Relaxed structures: InGeS3

Sheets with different numbers of (0001) layers were taken from layered InGeS3, stacked as in the bulk. Indices refer to the conventional cell of the ordered crystal (P-31m). Each sheet stands free in vacuum, and its atoms and in-plane lattice relaxed.

InGeS3 (P-31m), relaxed in rVV10 (Quantum ESPRESSO):
{"group": "P-31m", "cell": {"a": 6.41, "c": 6.515}, "sites": [["Ge", "2e", 0, 0, 0.1829], ["In", "2c", "1/3", "2/3", 0], ["S", "6k", 0, 0.3437, 0.2652]]}

InGeS3 (P-31m), relaxed in PBEsol+D3(BJ) (our DFT code):
{"group": "P-31m", "cell": {"a": 6.218, "c": 6.249}, "sites": [["Ge", "2e", 0, 0, 0.1866], ["In", "2c", "1/3", "2/3", 0], ["S", "6k", 0, 0.3469, 0.2715]]}

InGeS3 (P-31m), relaxed in r2SCAN+D3(BJ)-ATM (our DFT code):
{"group": "P-31m", "cell": {"a": 6.301, "c": 6.597}, "sites": [["Ge", "2e", 0, 0, 0.1769], ["In", "2c", "1/3", "2/3", 0], ["S", "6k", 0, 0.3431, 0.256]]}

A sheet of InGeS3 (P-31m), 1 layer, relaxed in HSE06+D3 (VASP):
10
Lattice="6.2857 0 0 -3.1428 5.4436 0 0 0 16.4565" pbc="T T F"
S 4.127 0 6.544
S 1.079 1.869 6.544
S -2.064 3.575 6.544
Ge 0 0 7.061
In 3.143 1.815 8.228
In 0 3.629 8.228
Ge 0 0 9.396
S 2.158 0 9.912
S -1.079 1.869 9.912
S 2.064 3.575 9.912

A sheet of InGeS3 (P-31m), 1 layer, relaxed in rVV10 (Quantum ESPRESSO):
10
Lattice="6.4019 0 0 -3.2009 5.5442 0 0 0 16.4565" pbc="T T F"
S 4.198 0 6.502
S 1.102 1.908 6.502
S -2.099 3.636 6.502
Ge 0 0 7.034
In 3.201 1.848 8.228
In 0 3.696 8.228
Ge 0 0 9.422
S 2.204 0 9.955
S -1.102 1.908 9.955
S 2.099 3.636 9.955

A sheet of InGeS3 (P-31m), 1 layer, relaxed in r2SCAN+D3(BJ) (our DFT code):
10
Lattice="6.2987 0 0 -3.1493 5.4548 0 0 0 16.4565" pbc="T T F"
S 4.136 0 6.54
S 1.081 1.873 6.54
S -2.068 3.582 6.54
Ge 0 0 7.06
In 3.149 1.818 8.228
In 0 3.637 8.228
Ge 0 0 9.396
S 2.163 0 9.917
S -1.081 1.873 9.917
S 2.068 3.582 9.917

A sheet of InGeS3 (P-31m), 1 layer, relaxed in PBEsol+D3(BJ) (our DFT code):
10
Lattice="6.2234 0 0 -3.1117 5.3896 0 0 0 16.4565" pbc="T T F"
S 4.062 0 6.529
S 1.081 1.872 6.529
S -2.031 3.518 6.529
Ge 0 0 7.058
In 3.112 1.797 8.228
In 0 3.593 8.228
Ge 0 0 9.399
S 2.162 0 9.927
S -1.081 1.872 9.927
S 2.031 3.518 9.927

A sheet of InGeS3 (P-31m), 1 layer, relaxed in r2SCAN+D3(BJ)-ATM (our DFT code):
10
Lattice="6.3011 0 0 -3.1505 5.4569 0 0 0 16.4565" pbc="T T F"
S 4.137 0 6.54
S 1.082 1.874 6.54
S -2.069 3.583 6.54
Ge 0 0 7.06
In 3.151 1.819 8.228
In 0 3.638 8.228
Ge 0 0 9.396
S 2.164 0 9.916
S -1.082 1.874 9.916
S 2.069 3.583 9.916

A sheet of InGeS3 (P-31m), 2 layers, relaxed in HSE06+D3 (VASP):
20
Lattice="6.2806 0 0 -3.1403 5.4392 0 0 0 22.994" pbc="T T F"
S 4.121 0 6.44
S 1.08 1.87 6.44
S -2.061 3.569 6.44
Ge 0 0 6.949
In 3.14 1.813 8.128
In 0 3.626 8.128
Ge 0 0 9.281
S 2.154 0 9.808
S -1.077 1.866 9.808
S 2.063 3.573 9.808
S 4.126 0 13.186
S 1.077 1.866 13.186
S -2.063 3.573 13.186
Ge 0 0 13.713
In 3.14 1.813 14.866
In 0 3.626 14.866
Ge 0 0 16.045
S 2.159 0 16.554
S -1.08 1.87 16.554
S 2.061 3.569 16.554

A sheet of InGeS3 (P-31m), 2 layers, relaxed in rVV10 (Quantum ESPRESSO):
20
Lattice="6.4046 0 0 -3.2023 5.5466 0 0 0 22.994" pbc="T T F"
S 4.199 0 6.5
S 1.103 1.91 6.5
S -2.099 3.636 6.5
Ge 0 0 7.022
In 3.202 1.849 8.231
In 0 3.698 8.231
Ge 0 0 9.409
S 2.2 0 9.956
S -1.1 1.905 9.956
S 2.102 3.641 9.956
S 4.204 0 13.038
S 1.1 1.905 13.038
S -2.102 3.641 13.038
Ge 0 0 13.585
In 3.202 1.849 14.763
In 0 3.698 14.763
Ge 0 0 15.972
S 2.206 0 16.494
S -1.103 1.91 16.494
S 2.099 3.636 16.494

A sheet of InGeS3 (P-31m), 2 layers, relaxed in r2SCAN+D3(BJ) (our DFT code):
20
Lattice="6.2964 0 0 -3.1482 5.4529 0 0 0 22.994" pbc="T T F"
S 4.134 0 6.528
S 1.081 1.873 6.528
S -2.067 3.58 6.528
Ge 0 0 7.043
In 3.148 1.818 8.219
In 0 3.635 8.219
Ge 0 0 9.377
S 2.16 0 9.905
S -1.08 1.87 9.905
S 2.068 3.583 9.905
S 4.137 0 13.089
S 1.08 1.87 13.089
S -2.068 3.583 13.089
Ge 0 0 13.617
In 3.148 1.818 14.775
In 0 3.635 14.775
Ge 0 0 15.951
S 2.163 0 16.466
S -1.081 1.873 16.466
S 2.067 3.58 16.466

A sheet of InGeS3 (P-31m), 2 layers, relaxed in PBEsol+D3(BJ) (our DFT code):
20
Lattice="6.2204 0 0 -3.1102 5.387 0 0 0 22.994" pbc="T T F"
S 4.057 0 6.667
S 1.082 1.873 6.667
S -2.029 3.514 6.667
Ge 0 0 7.185
In 3.11 1.796 8.371
In 0 3.591 8.371
Ge 0 0 9.522
S 2.155 0 10.064
S -1.077 1.866 10.064
S 2.033 3.521 10.064
S 4.065 0 12.93
S 1.077 1.866 12.93
S -2.033 3.521 12.93
Ge 0 0 13.472
In 3.11 1.796 14.623
In 0 3.591 14.623
Ge 0 0 15.809
S 2.163 0 16.327
S -1.082 1.873 16.327
S 2.029 3.514 16.327

A sheet of InGeS3 (P-31m), 2 layers, relaxed in r2SCAN+D3(BJ)-ATM (our DFT code):
20
Lattice="6.3015 0 0 -3.1508 5.4573 0 0 0 22.994" pbc="T T F"
S 4.137 0 6.504
S 1.082 1.874 6.504
S -2.069 3.583 6.504
Ge 0 0 7.02
In 3.151 1.819 8.195
In 0 3.638 8.195
Ge 0 0 9.355
S 2.162 0 9.882
S -1.081 1.872 9.882
S 2.07 3.585 9.882
S 4.14 0 13.112
S 1.081 1.872 13.112
S -2.07 3.585 13.112
Ge 0 0 13.639
In 3.151 1.819 14.799
In 0 3.638 14.799
Ge 0 0 15.974
S 2.164 0 16.49
S -1.082 1.874 16.49
S 2.069 3.583 16.49

A sheet of InGeS3 (P-31m), 4 layers, relaxed in HSE06+D3 (VASP):
40
Lattice="6.2826 0 0 -3.1413 5.4409 0 0 0 36.0689" pbc="T T F"
S 4.123 0 6.199
S 1.08 1.87 6.199
S -2.062 3.571 6.199
Ge 0 0 6.708
In 3.141 1.814 7.887
In 0 3.627 7.887
Ge 0 0 9.041
S 2.155 0 9.567
S -1.078 1.866 9.567
S 2.064 3.575 9.567
S 4.126 0 12.978
S 1.078 1.867 12.978
S -2.063 3.574 12.978
Ge 0 0 13.498
In 3.141 1.814 14.66
In 0 3.627 14.66
Ge 0 0 15.83
S 2.157 0 16.345
S -1.079 1.868 16.345
S 2.063 3.573 16.345
S 4.126 0 19.724
S 1.079 1.868 19.724
S -2.063 3.573 19.724
Ge 0 0 20.239
In 3.141 1.814 21.409
In 0 3.627 21.409
Ge 0 0 22.571
S 2.156 0 23.091
S -1.078 1.867 23.091
S 2.063 3.574 23.091
S 4.127 0 26.502
S 1.078 1.866 26.502
S -2.064 3.575 26.502
Ge 0 0 27.028
In 3.141 1.814 28.182
In 0 3.627 28.182
Ge 0 0 29.361
S 2.159 0 29.87
S -1.08 1.87 29.87
S 2.062 3.571 29.87

A sheet of InGeS3 (P-31m), 4 layers, relaxed in rVV10 (Quantum ESPRESSO):
40
Lattice="6.4068 0 0 -3.2034 5.5484 0 0 0 36.0689" pbc="T T F"
S 4.201 0 6.503
S 1.103 1.911 6.503
S -2.1 3.638 6.503
Ge 0 0 7.025
In 3.203 1.849 8.234
In 0 3.699 8.234
Ge 0 0 9.411
S 2.201 0 9.958
S -1.1 1.906 9.958
S 2.103 3.643 9.958
S 4.204 0 13.039
S 1.101 1.908 13.039
S -2.102 3.641 13.039
Ge 0 0 13.575
In 3.203 1.849 14.769
In 0 3.699 14.769
Ge 0 0 15.958
S 2.202 0 16.497
S -1.101 1.907 16.497
S 2.102 3.641 16.497
S 4.205 0 19.572
S 1.101 1.907 19.572
S -2.102 3.641 19.572
Ge 0 0 20.111
In 3.203 1.849 21.3
In 0 3.699 21.3
Ge 0 0 22.494
S 2.203 0 23.03
S -1.101 1.908 23.03
S 2.102 3.641 23.03
S 4.206 0 26.111
S 1.1 1.906 26.111
S -2.103 3.643 26.111
Ge 0 0 26.658
In 3.203 1.849 27.835
In 0 3.699 27.835
Ge 0 0 29.044
S 2.206 0 29.566
S -1.103 1.911 29.566
S 2.1 3.638 29.566

A sheet of InGeS3 (P-31m), 4 layers, relaxed in r2SCAN+D3(BJ) (our DFT code):
40
Lattice="6.2954 0 0 -3.1477 5.452 0 0 0 36.0689" pbc="T T F"
S 4.133 0 6.527
S 1.081 1.873 6.527
S -2.066 3.579 6.527
Ge 0 0 7.042
In 3.148 1.817 8.218
In 0 3.635 8.218
Ge 0 0 9.376
S 2.159 0 9.904
S -1.08 1.87 9.904
S 2.068 3.582 9.904
S 4.136 0 13.08
S 1.08 1.87 13.08
S -2.068 3.582 13.08
Ge 0 0 13.604
In 3.148 1.817 14.767
In 0 3.635 14.767
Ge 0 0 15.937
S 2.161 0 16.456
S -1.08 1.871 16.456
S 2.067 3.581 16.456
S 4.135 0 19.613
S 1.08 1.871 19.613
S -2.067 3.581 19.613
Ge 0 0 20.132
In 3.148 1.817 21.302
In 0 3.635 21.302
Ge 0 0 22.465
S 2.16 0 22.989
S -1.08 1.87 22.989
S 2.068 3.582 22.989
S 4.136 0 26.165
S 1.08 1.87 26.165
S -2.068 3.582 26.165
Ge 0 0 26.693
In 3.148 1.817 27.851
In 0 3.635 27.851
Ge 0 0 29.027
S 2.163 0 29.542
S -1.081 1.873 29.542
S 2.066 3.579 29.542

A sheet of InGeS3 (P-31m), 4 layers, relaxed in r2SCAN+D3(BJ)-ATM (our DFT code):
40
Lattice="6.3014 0 0 -3.1507 5.4572 0 0 0 36.0689" pbc="T T F"
S 4.137 0 6.451
S 1.082 1.874 6.451
S -2.069 3.583 6.451
Ge 0 0 6.966
In 3.151 1.819 8.141
In 0 3.638 8.141
Ge 0 0 9.301
S 2.161 0 9.828
S -1.081 1.872 9.828
S 2.07 3.585 9.828
S 4.139 0 13.046
S 1.081 1.873 13.046
S -2.069 3.584 13.046
Ge 0 0 13.566
In 3.151 1.819 14.736
In 0 3.638 14.736
Ge 0 0 15.9
S 2.162 0 16.424
S -1.081 1.872 16.424
S 2.07 3.585 16.424
S 4.14 0 19.645
S 1.081 1.872 19.645
S -2.07 3.585 19.645
Ge 0 0 20.169
In 3.151 1.819 21.333
In 0 3.638 21.333
Ge 0 0 22.503
S 2.162 0 23.023
S -1.081 1.873 23.023
S 2.069 3.584 23.023
S 4.14 0 26.241
S 1.081 1.872 26.241
S -2.07 3.585 26.241
Ge 0 0 26.768
In 3.151 1.819 27.928
In 0 3.638 27.928
Ge 0 0 29.103
S 2.164 0 29.618
S -1.082 1.874 29.618
S 2.069 3.583 29.618
